Relaxed structures: Cu

The outermost plane of Cu on both faces of a (111) film of Cu was replaced by Ni, In or Sb. The film has 5 atoms in its cell. They relaxed, at the in-plane lattice that an earlier step gave it.

A (111) film of Cu, about 10 Å thick, with In for the outermost Cu, relaxed in PBEsol (GPAW):
5
Lattice="2.5296 0 0 -1.2648 2.1907 0 0 0 21.2182" pbc="T T F"
In 1.265 0.73 6.067
Cu 0 1.46 8.539
Cu 0 0 10.609
Cu 1.265 0.73 12.679
In 0 1.46 15.151

A (111) film of Cu, about 10 Å thick, with Sb for the outermost Cu, relaxed in PBEsol (GPAW):
5
Lattice="2.5296 0 0 -1.2648 2.1907 0 0 0 21.2182" pbc="T T F"
Sb 1.265 0.73 6
Cu 0 1.46 8.554
Cu 0 0 10.609
Cu 1.265 0.73 12.664
Sb 0 1.46 15.218
